Relaxed structures: MgCdSn2O4

In MgCdSn2O4, every Sn atom was replaced by Ge or Pb. Each began in the structure of MgCdSn2O4, and the atoms and the lattice relaxed within its symmetry.

MgCdSn2O4 (Pmm2), unstable to distortion according to a learned potential, relaxed in rev-vdW-DF2 (VASP):
{"group": "Pmm2", "cell": {"a": 3.557, "b": 8.306, "c": 4.655}, "sites": [["Cd", "1d", 0.5, 0.5, 0.6719], ["Mg", "1c", 0.5, 0, 0.9634], ["O", "1a", 0, 0, 0.1477], ["O", "1b", 0, 0.5, 0.9464], ["O", "2h", 0.5, 0.2376, 0.9391], ["Sn", "2g", 0, 0.2788, 0.1961]]}

MgCdSn2O4 (Pmm2), unstable to distortion according to a learned potential, relaxed in HSE06+D3 (VASP):
{"group": "Pmm2", "cell": {"a": 3.507, "b": 8.188, "c": 4.719}, "sites": [["Cd", "1d", 0.5, 0.5, 0.6683], ["Mg", "1c", 0.5, 0, 0.9683], ["O", "1a", 0, 0, 0.1486], ["O", "1b", 0, 0.5, 0.9445], ["O", "2h", 0.5, 0.2377, 0.946], ["Sn", "2g", 0, 0.2799, 0.1891]]}

MgCdGe2O4 (Pmm2), unstable to distortion according to a learned potential, relaxed in rev-vdW-DF2 (VASP):
{"group": "Pmm2", "cell": {"a": 3.262, "b": 8.1, "c": 4.482}, "sites": [["Cd", "1d", 0.5, 0.5, 0.6283], ["Ge", "2g", 0, 0.2868, 0.1781], ["Mg", "1c", 0.5, 0, 0.9747], ["O", "1a", 0, 0, 0.2008], ["O", "1b", 0, 0.5, 0.9655], ["O", "2h", 0.5, 0.2421, 0.9373]]}

MgCdGe2O4 (Pmm2), unstable to distortion according to a learned potential, relaxed in HSE06+D3 (VASP):
{"group": "Pmm2", "cell": {"a": 3.206, "b": 7.982, "c": 4.537}, "sites": [["Cd", "1d", 0.5, 0.5, 0.6199], ["Ge", "2g", 0, 0.2897, 0.171], ["Mg", "1c", 0.5, 0, 0.9836], ["O", "1a", 0, 0, 0.2034], ["O", "1b", 0, 0.5, 0.9587], ["O", "2h", 0.5, 0.2423, 0.9462]]}

MgCdPb2O4 (Pmm2), unstable to distortion according to a learned potential, relaxed in rev-vdW-DF2 (VASP):
{"group": "Pmm2", "cell": {"a": 3.999, "b": 8.495, "c": 4.125}, "sites": [["Cd", "1d", 0.5, 0.5, 0.7931], ["Mg", "1c", 0.5, 0, 0.8862], ["O", "1a", 0, 0, 0.9834], ["O", "1b", 0, 0.5, 0.9875], ["O", "2h", 0.5, 0.2371, 0.9326], ["Pb", "2g", 0, 0.2481, 0.2423]]}

MgCdPb2O4 (Pmm2), unstable to distortion according to a learned potential, relaxed in HSE06+D3 (VASP) (doubtful: it relaxed to a cell whose proportions differ from the given one's by over 8%):
{"group": "Pmm2", "cell": {"a": 3.971, "b": 8.258, "c": 4.605}, "sites": [["Cd", "1d", 0.5, 0.5, 0.7869], ["Mg", "1c", 0.5, 0, 0.9166], ["O", "1a", 0, 0, 0.0133], ["O", "1b", 0, 0.5, 0.9491], ["O", "2h", 0.5, 0.2386, 0.9559], ["Pb", "2g", 0, 0.2566, 0.2111]]}

MgCdPb2O4 (Pmm2), held on the lattice of MgCdSn2O4, relaxed in r2SCAN+D3(BJ) (VASP):
{"group": "Pmm2", "cell": {"a": 3.509, "b": 8.205, "c": 4.646}, "sites": [["Cd", "1d", 0.5, 0.5, 0.6945], ["Mg", "1c", 0.5, 0, 0.9457], ["O", "1a", 0, 0, 0.1406], ["O", "1b", 0, 0.5, 0.9433], ["O", "2h", 0.5, 0.2359, 0.9171], ["Pb", "2g", 0, 0.2748, 0.2208]]}

MgCdPb2O4 (Pmm2), held on the lattice of MgCdSn2O4, relaxed in rev-vdW-DF2 (VASP):
{"group": "Pmm2", "cell": {"a": 3.557, "b": 8.306, "c": 4.654}, "sites": [["Cd", "1d", 0.5, 0.5, 0.7003], ["Mg", "1c", 0.5, 0, 0.9443], ["O", "1a", 0, 0, 0.1381], ["O", "1b", 0, 0.5, 0.944], ["O", "2h", 0.5, 0.2358, 0.9146], ["Pb", "2g", 0, 0.2738, 0.2221]]}

MgCdPb2O4 (Pmm2), held on the lattice of MgCdSn2O4, relaxed in HSE06+D3 (VASP):
{"group": "Pmm2", "cell": {"a": 3.507, "b": 8.188, "c": 4.718}, "sites": [["Cd", "1d", 0.5, 0.5, 0.6943], ["Mg", "1c", 0.5, 0, 0.9542], ["O", "1a", 0, 0, 0.1453], ["O", "1b", 0, 0.5, 0.936], ["O", "2h", 0.5, 0.2356, 0.9228], ["Pb", "2g", 0, 0.2758, 0.2123]]}
